Relaxed structures: SiC

Biaxial strain was applied to SiC in the (11-20) plane. Positive strain is tensile. The atoms and the rest of the lattice relaxed, so that the only stress is the imposed one.

SiC (R3m), -2.4% biaxial strain in the (11-20) plane, relaxed in HSE06:
{"group": "Cm", "cell": {"a": 5.196, "b": 3.103, "c": 71.155, "beta": 91.39}, "sites": [["C", "2a", 0.0149, 0, 0.0431], ["C", "2a", 0.0532, 0.5, 0.6292], ["C", "2a", 0.0617, 0, 0.181], ["C", "2a", 0.0695, 0.5, 0.7326], ["C", "2a", 0.0853, 0, 0.25], ["C", "2a", 0.1235, 0.5, 0.8361], ["C", "2a", 0.1319, 0, 0.3879], ["C", "2a", 0.1399, 0.5, 0.9395], ["C", "2a", 0.1553, 0, 0.4569], ["C", "2a", 0.1871, 0.5, 0.0775], ["C", "2a", 0.2018, 0, 0.5948], ["C", "2a", 0.2104, 0.5, 0.1465], ["C", "2a", 0.2254, 0, 0.6637], ["C", "2a", 0.2574, 0.5, 0.2844], ["C", "2a", 0.272, 0, 0.8016], ["C", "2a", 0.2807, 0.5, 0.3534], ["C", "2a", 0.2957, 0, 0.8706], ["C", "2a", 0.3274, 0.5, 0.4913], ["C", "2a", 0.3427, 0, 0.0085], ["C", "2a", 0.3507, 0.5, 0.5603], ["C", "2a", 0.3591, 0, 0.1119], ["C", "2a", 0.3975, 0.5, 0.6982], ["C", "2a", 0.4131, 0, 0.2154], ["C", "2a", 0.4208, 0.5, 0.7672], ["C", "2a", 0.4294, 0, 0.3188], ["C", "2a", 0.4678, 0.5, 0.9051], ["C", "2a", 0.4832, 0, 0.4223], ["C", "2a", 0.4912, 0.5, 0.9741], ["C", "2a", 0.4994, 0, 0.5257], ["Si", "2a", 0.003, 0, 0.0001], ["Si", "2a", 0.011, 0.5, 0.5518], ["Si", "2a", 0.021, 0, 0.0691], ["Si", "2a", 0.0592, 0.5, 0.6552], ["Si", "2a", 0.0734, 0, 0.207], ["Si", "2a", 0.0812, 0.5, 0.7587], ["Si", "2a", 0.0913, 0, 0.276], ["Si", "2a", 0.1295, 0.5, 0.8621], ["Si", "2a", 0.1435, 0, 0.4139], ["Si", "2a", 0.1516, 0.5, 0.9656], ["Si", "2a", 0.1614, 0, 0.4829], ["Si", "2a", 0.1932, 0.5, 0.1035], ["Si", "2a", 0.2135, 0, 0.6208], ["Si", "2a", 0.2221, 0.5, 0.1725], ["Si", "2a", 0.2314, 0, 0.6898], ["Si", "2a", 0.2634, 0.5, 0.3104], ["Si", "2a", 0.2837, 0, 0.8277], ["Si", "2a", 0.2923, 0.5, 0.3794], ["Si", "2a", 0.3017, 0, 0.8966], ["Si", "2a", 0.3334, 0.5, 0.5173], ["Si", "2a", 0.3488, 0, 0.0346], ["Si", "2a", 0.3623, 0.5, 0.5863], ["Si", "2a", 0.3708, 0, 0.138], ["Si", "2a", 0.4035, 0.5, 0.7242], ["Si", "2a", 0.4191, 0, 0.2415], ["Si", "2a", 0.4324, 0.5, 0.7932], ["Si", "2a", 0.4411, 0, 0.3449], ["Si", "2a", 0.4739, 0.5, 0.9311], ["Si", "2a", 0.4892, 0, 0.4483]]}

SiC (R3m), -2.4% biaxial strain in the (11-20) plane, relaxed in PBEsol:
{"group": "Cm", "cell": {"a": 5.205, "b": 3.11, "c": 71.284, "beta": 91.39}, "sites": [["C", "2a", 0.015, 0, 0.0431], ["C", "2a", 0.0535, 0.5, 0.6292], ["C", "2a", 0.062, 0, 0.181], ["C", "2a", 0.0689, 0.5, 0.7326], ["C", "2a", 0.0856, 0, 0.25], ["C", "2a", 0.1239, 0.5, 0.836], ["C", "2a", 0.1321, 0, 0.3879], ["C", "2a", 0.1395, 0.5, 0.9395], ["C", "2a", 0.1555, 0, 0.4569], ["C", "2a", 0.1869, 0.5, 0.0775], ["C", "2a", 0.2019, 0, 0.5947], ["C", "2a", 0.2104, 0.5, 0.1465], ["C", "2a", 0.2254, 0, 0.6637], ["C", "2a", 0.2574, 0.5, 0.2844], ["C", "2a", 0.2721, 0, 0.8016], ["C", "2a", 0.2806, 0.5, 0.3534], ["C", "2a", 0.2958, 0, 0.8706], ["C", "2a", 0.3273, 0.5, 0.4913], ["C", "2a", 0.3431, 0, 0.0085], ["C", "2a", 0.3504, 0.5, 0.5603], ["C", "2a", 0.3587, 0, 0.1119], ["C", "2a", 0.3972, 0.5, 0.6982], ["C", "2a", 0.4137, 0, 0.2154], ["C", "2a", 0.4205, 0.5, 0.7672], ["C", "2a", 0.429, 0, 0.3188], ["C", "2a", 0.4677, 0.5, 0.9051], ["C", "2a", 0.4837, 0, 0.4223], ["C", "2a", 0.4912, 0.5, 0.9741], ["C", "2a", 0.4989, 0, 0.5257], ["Si", "2a", 0.0032, 0, 0.0001], ["Si", "2a", 0.0106, 0.5, 0.5518], ["Si", "2a", 0.021, 0, 0.0691], ["Si", "2a", 0.0595, 0.5, 0.6552], ["Si", "2a", 0.0738, 0, 0.207], ["Si", "2a", 0.0807, 0.5, 0.7587], ["Si", "2a", 0.0915, 0, 0.276], ["Si", "2a", 0.1299, 0.5, 0.8621], ["Si", "2a", 0.1439, 0, 0.4139], ["Si", "2a", 0.1514, 0.5, 0.9656], ["Si", "2a", 0.1614, 0, 0.4829], ["Si", "2a", 0.1929, 0.5, 0.1035], ["Si", "2a", 0.2136, 0, 0.6208], ["Si", "2a", 0.2222, 0.5, 0.1725], ["Si", "2a", 0.2313, 0, 0.6898], ["Si", "2a", 0.2633, 0.5, 0.3104], ["Si", "2a", 0.284, 0, 0.8277], ["Si", "2a", 0.2923, 0.5, 0.3794], ["Si", "2a", 0.3018, 0, 0.8967], ["Si", "2a", 0.3331, 0.5, 0.5173], ["Si", "2a", 0.3491, 0, 0.0346], ["Si", "2a", 0.3621, 0.5, 0.5863], ["Si", "2a", 0.3706, 0, 0.138], ["Si", "2a", 0.4031, 0.5, 0.7242], ["Si", "2a", 0.4197, 0, 0.2415], ["Si", "2a", 0.4323, 0.5, 0.7932], ["Si", "2a", 0.4408, 0, 0.3449], ["Si", "2a", 0.4737, 0.5, 0.9311], ["Si", "2a", 0.4896, 0, 0.4483]]}

SiC (R3m), -2.4% biaxial strain in the (11-20) plane, relaxed in r2SCAN:
{"group": "Cm", "cell": {"a": 5.204, "b": 3.106, "c": 71.286, "beta": 91.39}, "sites": [["C", "2a", 0.0149, 0, 0.0431], ["C", "2a", 0.0529, 0.5, 0.6292], ["C", "2a", 0.0616, 0, 0.181], ["C", "2a", 0.0698, 0.5, 0.7326], ["C", "2a", 0.0852, 0, 0.25], ["C", "2a", 0.1231, 0.5, 0.8361], ["C", "2a", 0.1318, 0, 0.3879], ["C", "2a", 0.1401, 0.5, 0.9395], ["C", "2a", 0.1553, 0, 0.4569], ["C", "2a", 0.1872, 0.5, 0.0775], ["C", "2a", 0.2018, 0, 0.5948], ["C", "2a", 0.2105, 0.5, 0.1465], ["C", "2a", 0.2253, 0, 0.6638], ["C", "2a", 0.2575, 0.5, 0.2844], ["C", "2a", 0.2719, 0, 0.8016], ["C", "2a", 0.2807, 0.5, 0.3534], ["C", "2a", 0.2956, 0, 0.8707], ["C", "2a", 0.3275, 0.5, 0.4913], ["C", "2a", 0.3425, 0, 0.0085], ["C", "2a", 0.3507, 0.5, 0.5603], ["C", "2a", 0.3595, 0, 0.1119], ["C", "2a", 0.3976, 0.5, 0.6982], ["C", "2a", 0.4128, 0, 0.2154], ["C", "2a", 0.4209, 0.5, 0.7672], ["C", "2a", 0.4297, 0, 0.3188], ["C", "2a", 0.4679, 0.5, 0.9051], ["C", "2a", 0.4829, 0, 0.4223], ["C", "2a", 0.4912, 0.5, 0.9741], ["C", "2a", 0.4997, 0, 0.5257], ["Si", "2a", 0.0029, 0, 0.0001], ["Si", "2a", 0.0113, 0.5, 0.5518], ["Si", "2a", 0.021, 0, 0.0691], ["Si", "2a", 0.059, 0.5, 0.6552], ["Si", "2a", 0.0732, 0, 0.207], ["Si", "2a", 0.0814, 0.5, 0.7587], ["Si", "2a", 0.0912, 0, 0.276], ["Si", "2a", 0.1293, 0.5, 0.8621], ["Si", "2a", 0.1433, 0, 0.4139], ["Si", "2a", 0.1517, 0.5, 0.9656], ["Si", "2a", 0.1613, 0, 0.4829], ["Si", "2a", 0.1933, 0.5, 0.1035], ["Si", "2a", 0.2134, 0, 0.6208], ["Si", "2a", 0.2222, 0.5, 0.1725], ["Si", "2a", 0.2313, 0, 0.6897], ["Si", "2a", 0.2636, 0.5, 0.3104], ["Si", "2a", 0.2836, 0, 0.8276], ["Si", "2a", 0.2923, 0.5, 0.3794], ["Si", "2a", 0.3016, 0, 0.8966], ["Si", "2a", 0.3336, 0.5, 0.5173], ["Si", "2a", 0.3486, 0, 0.0346], ["Si", "2a", 0.3623, 0.5, 0.5863], ["Si", "2a", 0.3711, 0, 0.138], ["Si", "2a", 0.4037, 0.5, 0.7242], ["Si", "2a", 0.4189, 0, 0.2414], ["Si", "2a", 0.4325, 0.5, 0.7932], ["Si", "2a", 0.4413, 0, 0.3449], ["Si", "2a", 0.474, 0.5, 0.9311], ["Si", "2a", 0.489, 0, 0.4483]]}

SiC (R3m), -1.2% biaxial strain in the (11-20) plane, relaxed in HSE06:
{"group": "Cm", "cell": {"a": 5.26, "b": 3.087, "c": 72.03, "beta": 91.39}, "sites": [["C", "2a", 0.0044, 0.5, 0.5258], ["C", "2a", 0.0147, 0, 0.0431], ["C", "2a", 0.0474, 0.5, 0.6292], ["C", "2a", 0.0613, 0, 0.181], ["C", "2a", 0.0736, 0.5, 0.7327], ["C", "2a", 0.0845, 0, 0.25], ["C", "2a", 0.1169, 0.5, 0.8361], ["C", "2a", 0.1307, 0, 0.3879], ["C", "2a", 0.1434, 0.5, 0.9395], ["C", "2a", 0.1537, 0, 0.4569], ["C", "2a", 0.1902, 0.5, 0.0776], ["C", "2a", 0.1997, 0, 0.5948], ["C", "2a", 0.2136, 0.5, 0.1466], ["C", "2a", 0.2228, 0, 0.6638], ["C", "2a", 0.2599, 0.5, 0.2845], ["C", "2a", 0.2691, 0, 0.8017], ["C", "2a", 0.283, 0.5, 0.3535], ["C", "2a", 0.2924, 0, 0.8707], ["C", "2a", 0.3291, 0.5, 0.4913], ["C", "2a", 0.3392, 0, 0.0085], ["C", "2a", 0.3521, 0.5, 0.5603], ["C", "2a", 0.3657, 0, 0.112], ["C", "2a", 0.3982, 0.5, 0.6982], ["C", "2a", 0.409, 0, 0.2154], ["C", "2a", 0.4214, 0.5, 0.7672], ["C", "2a", 0.4353, 0, 0.3189], ["C", "2a", 0.468, 0.5, 0.9051], ["C", "2a", 0.4783, 0, 0.4223], ["C", "2a", 0.4913, 0.5, 0.9741], ["Si", "2a", 0.0014, 0, 0.0001], ["Si", "2a", 0.0143, 0.5, 0.5518], ["Si", "2a", 0.0223, 0, 0.069], ["Si", "2a", 0.0548, 0.5, 0.6552], ["Si", "2a", 0.0712, 0, 0.2069], ["Si", "2a", 0.0837, 0.5, 0.7586], ["Si", "2a", 0.092, 0, 0.2759], ["Si", "2a", 0.1244, 0.5, 0.8621], ["Si", "2a", 0.1405, 0, 0.4138], ["Si", "2a", 0.1536, 0.5, 0.9655], ["Si", "2a", 0.1611, 0, 0.4828], ["Si", "2a", 0.1978, 0.5, 0.1035], ["Si", "2a", 0.2096, 0, 0.6207], ["Si", "2a", 0.2235, 0.5, 0.1725], ["Si", "2a", 0.2303, 0, 0.6897], ["Si", "2a", 0.2674, 0.5, 0.3104], ["Si", "2a", 0.2791, 0, 0.8276], ["Si", "2a", 0.2929, 0.5, 0.3794], ["Si", "2a", 0.3, 0, 0.8966], ["Si", "2a", 0.3365, 0.5, 0.5173], ["Si", "2a", 0.3467, 0, 0.0345], ["Si", "2a", 0.362, 0.5, 0.5863], ["Si", "2a", 0.3758, 0, 0.138], ["Si", "2a", 0.4057, 0.5, 0.7242], ["Si", "2a", 0.4165, 0, 0.2414], ["Si", "2a", 0.4314, 0.5, 0.7932], ["Si", "2a", 0.4453, 0, 0.3449], ["Si", "2a", 0.4755, 0.5, 0.9311], ["Si", "2a", 0.4857, 0, 0.4483]]}

SiC (R3m), -1.2% biaxial strain in the (11-20) plane, relaxed in PBEsol:
{"group": "Cm", "cell": {"a": 5.269, "b": 3.093, "c": 72.161, "beta": 91.39}, "sites": [["C", "2a", 0.0041, 0.5, 0.5258], ["C", "2a", 0.0148, 0, 0.0431], ["C", "2a", 0.0474, 0.5, 0.6292], ["C", "2a", 0.0616, 0, 0.181], ["C", "2a", 0.0732, 0.5, 0.7327], ["C", "2a", 0.0847, 0, 0.25], ["C", "2a", 0.1169, 0.5, 0.8361], ["C", "2a", 0.1308, 0, 0.3879], ["C", "2a", 0.1432, 0.5, 0.9395], ["C", "2a", 0.1538, 0, 0.4569], ["C", "2a", 0.1903, 0.5, 0.0776], ["C", "2a", 0.1997, 0, 0.5948], ["C", "2a", 0.2137, 0.5, 0.1466], ["C", "2a", 0.2227, 0, 0.6638], ["C", "2a", 0.26, 0.5, 0.2845], ["C", "2a", 0.269, 0, 0.8017], ["C", "2a", 0.2831, 0.5, 0.3535], ["C", "2a", 0.2923, 0, 0.8707], ["C", "2a", 0.329, 0.5, 0.4913], ["C", "2a", 0.3394, 0, 0.0085], ["C", "2a", 0.352, 0.5, 0.5603], ["C", "2a", 0.3657, 0, 0.112], ["C", "2a", 0.398, 0.5, 0.6982], ["C", "2a", 0.4094, 0, 0.2154], ["C", "2a", 0.4212, 0.5, 0.7672], ["C", "2a", 0.4352, 0, 0.3189], ["C", "2a", 0.4678, 0.5, 0.9051], ["C", "2a", 0.4786, 0, 0.4223], ["C", "2a", 0.4913, 0.5, 0.9741], ["Si", "2a", 0.0015, 0, 0.0001], ["Si", "2a", 0.0141, 0.5, 0.5518], ["Si", "2a", 0.0224, 0, 0.069], ["Si", "2a", 0.0548, 0.5, 0.6552], ["Si", "2a", 0.0716, 0, 0.2069], ["Si", "2a", 0.0833, 0.5, 0.7586], ["Si", "2a", 0.0922, 0, 0.2759], ["Si", "2a", 0.1244, 0.5, 0.8621], ["Si", "2a", 0.1407, 0, 0.4138], ["Si", "2a", 0.1534, 0.5, 0.9655], ["Si", "2a", 0.1611, 0, 0.4828], ["Si", "2a", 0.1979, 0.5, 0.1035], ["Si", "2a", 0.2096, 0, 0.6207], ["Si", "2a", 0.2237, 0.5, 0.1725], ["Si", "2a", 0.2301, 0, 0.6897], ["Si", "2a", 0.2674, 0.5, 0.3104], ["Si", "2a", 0.279, 0, 0.8276], ["Si", "2a", 0.293, 0.5, 0.3794], ["Si", "2a", 0.2999, 0, 0.8966], ["Si", "2a", 0.3363, 0.5, 0.5173], ["Si", "2a", 0.3469, 0, 0.0345], ["Si", "2a", 0.3619, 0.5, 0.5863], ["Si", "2a", 0.3759, 0, 0.138], ["Si", "2a", 0.4054, 0.5, 0.7242], ["Si", "2a", 0.4168, 0, 0.2414], ["Si", "2a", 0.4312, 0.5, 0.7932], ["Si", "2a", 0.4453, 0, 0.3449], ["Si", "2a", 0.4754, 0.5, 0.9311], ["Si", "2a", 0.4859, 0, 0.4483]]}

SiC (R3m), -1.2% biaxial strain in the (11-20) plane, relaxed in r2SCAN:
{"group": "Cm", "cell": {"a": 5.268, "b": 3.091, "c": 72.162, "beta": 91.39}, "sites": [["C", "2a", 0.0045, 0.5, 0.5258], ["C", "2a", 0.0148, 0, 0.0431], ["C", "2a", 0.0471, 0.5, 0.6292], ["C", "2a", 0.0613, 0, 0.181], ["C", "2a", 0.0737, 0.5, 0.7327], ["C", "2a", 0.0845, 0, 0.25], ["C", "2a", 0.1166, 0.5, 0.8361], ["C", "2a", 0.1306, 0, 0.3879], ["C", "2a", 0.1436, 0.5, 0.9395], ["C", "2a", 0.1537, 0, 0.4569], ["C", "2a", 0.1904, 0.5, 0.0776], ["C", "2a", 0.1996, 0, 0.5948], ["C", "2a", 0.2137, 0.5, 0.1466], ["C", "2a", 0.2227, 0, 0.6638], ["C", "2a", 0.2601, 0.5, 0.2845], ["C", "2a", 0.269, 0, 0.8017], ["C", "2a", 0.2831, 0.5, 0.3535], ["C", "2a", 0.2923, 0, 0.8707], ["C", "2a", 0.3291, 0.5, 0.4913], ["C", "2a", 0.3391, 0, 0.0085], ["C", "2a", 0.3521, 0.5, 0.5604], ["C", "2a", 0.366, 0, 0.112], ["C", "2a", 0.3982, 0.5, 0.6982], ["C", "2a", 0.4089, 0, 0.2154], ["C", "2a", 0.4214, 0.5, 0.7672], ["C", "2a", 0.4355, 0, 0.3189], ["C", "2a", 0.4679, 0.5, 0.9051], ["C", "2a", 0.4782, 0, 0.4223], ["C", "2a", 0.4913, 0.5, 0.9741], ["Si", "2a", 0.0014, 0, 0], ["Si", "2a", 0.0144, 0.5, 0.5518], ["Si", "2a", 0.0223, 0, 0.069], ["Si", "2a", 0.0546, 0.5, 0.6552], ["Si", "2a", 0.0712, 0, 0.2069], ["Si", "2a", 0.0837, 0.5, 0.7586], ["Si", "2a", 0.092, 0, 0.2759], ["Si", "2a", 0.1242, 0.5, 0.8621], ["Si", "2a", 0.1405, 0, 0.4138], ["Si", "2a", 0.1536, 0.5, 0.9655], ["Si", "2a", 0.1611, 0, 0.4828], ["Si", "2a", 0.198, 0.5, 0.1035], ["Si", "2a", 0.2095, 0, 0.6207], ["Si", "2a", 0.2237, 0.5, 0.1725], ["Si", "2a", 0.2302, 0, 0.6897], ["Si", "2a", 0.2675, 0.5, 0.3104], ["Si", "2a", 0.2789, 0, 0.8276], ["Si", "2a", 0.293, 0.5, 0.3794], ["Si", "2a", 0.2999, 0, 0.8966], ["Si", "2a", 0.3366, 0.5, 0.5173], ["Si", "2a", 0.3466, 0, 0.0345], ["Si", "2a", 0.362, 0.5, 0.5863], ["Si", "2a", 0.376, 0, 0.138], ["Si", "2a", 0.4057, 0.5, 0.7242], ["Si", "2a", 0.4164, 0, 0.2414], ["Si", "2a", 0.4313, 0.5, 0.7932], ["Si", "2a", 0.4455, 0, 0.3449], ["Si", "2a", 0.4755, 0.5, 0.931], ["Si", "2a", 0.4856, 0, 0.4483]]}

SiC (R3m), +1.2% biaxial strain in the (11-20) plane, relaxed in HSE06:
{"group": "Cm", "cell": {"a": 5.387, "b": 3.062, "c": 73.78, "beta": 91.39}, "sites": [["C", "2a", 0.012, 0.5, 0.5258], ["C", "2a", 0.0142, 0, 0.0432], ["C", "2a", 0.0396, 0.5, 0.6293], ["C", "2a", 0.0596, 0, 0.1811], ["C", "2a", 0.0807, 0.5, 0.7327], ["C", "2a", 0.0825, 0, 0.2501], ["C", "2a", 0.1081, 0.5, 0.8362], ["C", "2a", 0.1282, 0, 0.388], ["C", "2a", 0.149, 0.5, 0.9396], ["C", "2a", 0.1513, 0, 0.457], ["C", "2a", 0.1944, 0.5, 0.0776], ["C", "2a", 0.1971, 0, 0.5948], ["C", "2a", 0.217, 0.5, 0.1466], ["C", "2a", 0.2201, 0, 0.6638], ["C", "2a", 0.2628, 0.5, 0.2845], ["C", "2a", 0.2657, 0, 0.8017], ["C", "2a", 0.2856, 0.5, 0.3535], ["C", "2a", 0.2885, 0, 0.8707], ["C", "2a", 0.3316, 0.5, 0.4914], ["C", "2a", 0.3338, 0, 0.0086], ["C", "2a", 0.3545, 0.5, 0.5604], ["C", "2a", 0.3746, 0, 0.112], ["C", "2a", 0.4004, 0.5, 0.6983], ["C", "2a", 0.402, 0, 0.2155], ["C", "2a", 0.4231, 0.5, 0.7673], ["C", "2a", 0.4431, 0, 0.3189], ["C", "2a", 0.4688, 0.5, 0.9052], ["C", "2a", 0.4708, 0, 0.4224], ["C", "2a", 0.4914, 0.5, 0.9742], ["Si", "2a", 0.0195, 0.5, 0.5517], ["Si", "2a", 0.0236, 0, 0.069], ["Si", "2a", 0.0493, 0.5, 0.6552], ["Si", "2a", 0.0672, 0, 0.2069], ["Si", "2a", 0.0882, 0.5, 0.7586], ["Si", "2a", 0.092, 0, 0.2759], ["Si", "2a", 0.1177, 0.5, 0.862], ["Si", "2a", 0.1359, 0, 0.4138], ["Si", "2a", 0.1564, 0.5, 0.9655], ["Si", "2a", 0.1608, 0, 0.4828], ["Si", "2a", 0.2038, 0.5, 0.1034], ["Si", "2a", 0.2047, 0, 0.6207], ["Si", "2a", 0.2246, 0.5, 0.1724], ["Si", "2a", 0.2296, 0, 0.6897], ["Si", "2a", 0.2723, 0.5, 0.3103], ["Si", "2a", 0.2733, 0, 0.8276], ["Si", "2a", 0.2932, 0.5, 0.3793], ["Si", "2a", 0.298, 0, 0.8965], ["Si", "2a", 0.3411, 0.5, 0.5172], ["Si", "2a", 0.3434, 0, 0.0345], ["Si", "2a", 0.3621, 0.5, 0.5862], ["Si", "2a", 0.3821, 0, 0.1379], ["Si", "2a", 0.4099, 0.5, 0.7241], ["Si", "2a", 0.4117, 0, 0.2414], ["Si", "2a", 0.4307, 0.5, 0.7931], ["Si", "2a", 0.4506, 0, 0.3448], ["Si", "2a", 0.4782, 0.5, 0.931], ["Si", "2a", 0.4805, 0, 0.4483], ["Si", "2a", 0.4989, 0.5, 0]]}

SiC (R3m), +1.2% biaxial strain in the (11-20) plane, relaxed in PBEsol:
{"group": "Cm", "cell": {"a": 5.397, "b": 3.067, "c": 73.914, "beta": 91.39}, "sites": [["C", "2a", 0.0122, 0.5, 0.5258], ["C", "2a", 0.0141, 0, 0.0432], ["C", "2a", 0.0396, 0.5, 0.6293], ["C", "2a", 0.0593, 0, 0.1811], ["C", "2a", 0.081, 0.5, 0.7327], ["C", "2a", 0.0823, 0, 0.2501], ["C", "2a", 0.1081, 0.5, 0.8362], ["C", "2a", 0.1281, 0, 0.388], ["C", "2a", 0.1492, 0.5, 0.9396], ["C", "2a", 0.1512, 0, 0.457], ["C", "2a", 0.1944, 0.5, 0.0776], ["C", "2a", 0.1971, 0, 0.5948], ["C", "2a", 0.2169, 0.5, 0.1466], ["C", "2a", 0.2202, 0, 0.6638], ["C", "2a", 0.2627, 0.5, 0.2845], ["C", "2a", 0.2658, 0, 0.8017], ["C", "2a", 0.2856, 0.5, 0.3535], ["C", "2a", 0.2886, 0, 0.8707], ["C", "2a", 0.3317, 0.5, 0.4914], ["C", "2a", 0.3336, 0, 0.0086], ["C", "2a", 0.3546, 0.5, 0.5604], ["C", "2a", 0.3747, 0, 0.112], ["C", "2a", 0.4006, 0.5, 0.6983], ["C", "2a", 0.4017, 0, 0.2155], ["C", "2a", 0.4234, 0.5, 0.7673], ["C", "2a", 0.4432, 0, 0.3189], ["C", "2a", 0.4689, 0.5, 0.9052], ["C", "2a", 0.4706, 0, 0.4224], ["C", "2a", 0.4914, 0.5, 0.9742], ["Si", "2a", 0.0197, 0.5, 0.5517], ["Si", "2a", 0.0235, 0, 0.069], ["Si", "2a", 0.0493, 0.5, 0.6552], ["Si", "2a", 0.0669, 0, 0.2069], ["Si", "2a", 0.0885, 0.5, 0.7586], ["Si", "2a", 0.0918, 0, 0.2759], ["Si", "2a", 0.1177, 0.5, 0.862], ["Si", "2a", 0.1357, 0, 0.4138], ["Si", "2a", 0.1565, 0.5, 0.9655], ["Si", "2a", 0.1608, 0, 0.4828], ["Si", "2a", 0.2038, 0.5, 0.1034], ["Si", "2a", 0.2048, 0, 0.6207], ["Si", "2a", 0.2245, 0.5, 0.1724], ["Si", "2a", 0.2298, 0, 0.6897], ["Si", "2a", 0.2722, 0.5, 0.3103], ["Si", "2a", 0.2733, 0, 0.8275], ["Si", "2a", 0.2932, 0.5, 0.3793], ["Si", "2a", 0.298, 0, 0.8965], ["Si", "2a", 0.3412, 0.5, 0.5172], ["Si", "2a", 0.3432, 0, 0.0345], ["Si", "2a", 0.3622, 0.5, 0.5862], ["Si", "2a", 0.382, 0, 0.1379], ["Si", "2a", 0.4101, 0.5, 0.7241], ["Si", "2a", 0.4114, 0, 0.2414], ["Si", "2a", 0.4309, 0.5, 0.7931], ["Si", "2a", 0.4507, 0, 0.3448], ["Si", "2a", 0.4783, 0.5, 0.931], ["Si", "2a", 0.4803, 0, 0.4483], ["Si", "2a", 0.4988, 0.5, 0]]}

SiC (R3m), +1.2% biaxial strain in the (11-20) plane, relaxed in r2SCAN:
{"group": "Cm", "cell": {"a": 5.396, "b": 3.068, "c": 73.915, "beta": 91.39}, "sites": [["C", "2a", 0.0118, 0.5, 0.5258], ["C", "2a", 0.0141, 0, 0.0432], ["C", "2a", 0.0398, 0.5, 0.6293], ["C", "2a", 0.0595, 0, 0.1811], ["C", "2a", 0.0806, 0.5, 0.7327], ["C", "2a", 0.0825, 0, 0.2501], ["C", "2a", 0.1084, 0.5, 0.8361], ["C", "2a", 0.1282, 0, 0.3879], ["C", "2a", 0.1489, 0.5, 0.9396], ["C", "2a", 0.1513, 0, 0.457], ["C", "2a", 0.1943, 0.5, 0.0776], ["C", "2a", 0.1972, 0, 0.5948], ["C", "2a", 0.2169, 0.5, 0.1466], ["C", "2a", 0.2202, 0, 0.6638], ["C", "2a", 0.2627, 0.5, 0.2845], ["C", "2a", 0.2658, 0, 0.8017], ["C", "2a", 0.2855, 0.5, 0.3535], ["C", "2a", 0.2886, 0, 0.8707], ["C", "2a", 0.3316, 0.5, 0.4914], ["C", "2a", 0.3339, 0, 0.0086], ["C", "2a", 0.3545, 0.5, 0.5604], ["C", "2a", 0.3744, 0, 0.112], ["C", "2a", 0.4004, 0.5, 0.6983], ["C", "2a", 0.4021, 0, 0.2155], ["C", "2a", 0.4232, 0.5, 0.7673], ["C", "2a", 0.4429, 0, 0.3189], ["C", "2a", 0.4688, 0.5, 0.9052], ["C", "2a", 0.4709, 0, 0.4224], ["C", "2a", 0.4914, 0.5, 0.9742], ["Si", "2a", 0.0194, 0.5, 0.5517], ["Si", "2a", 0.0236, 0, 0.069], ["Si", "2a", 0.0495, 0.5, 0.6552], ["Si", "2a", 0.0671, 0, 0.2069], ["Si", "2a", 0.0882, 0.5, 0.7586], ["Si", "2a", 0.092, 0, 0.2759], ["Si", "2a", 0.1179, 0.5, 0.862], ["Si", "2a", 0.1359, 0, 0.4138], ["Si", "2a", 0.1564, 0.5, 0.9655], ["Si", "2a", 0.1609, 0, 0.4828], ["Si", "2a", 0.2037, 0.5, 0.1034], ["Si", "2a", 0.2048, 0, 0.6207], ["Si", "2a", 0.2245, 0.5, 0.1724], ["Si", "2a", 0.2297, 0, 0.6897], ["Si", "2a", 0.2722, 0.5, 0.3103], ["Si", "2a", 0.2734, 0, 0.8275], ["Si", "2a", 0.2932, 0.5, 0.3793], ["Si", "2a", 0.2981, 0, 0.8965], ["Si", "2a", 0.3411, 0.5, 0.5172], ["Si", "2a", 0.3434, 0, 0.0345], ["Si", "2a", 0.3621, 0.5, 0.5862], ["Si", "2a", 0.3819, 0, 0.1379], ["Si", "2a", 0.4099, 0.5, 0.7241], ["Si", "2a", 0.4117, 0, 0.2414], ["Si", "2a", 0.4308, 0.5, 0.7931], ["Si", "2a", 0.4505, 0, 0.3448], ["Si", "2a", 0.4782, 0.5, 0.931], ["Si", "2a", 0.4806, 0, 0.4483], ["Si", "2a", 0.4989, 0.5, 0]]}
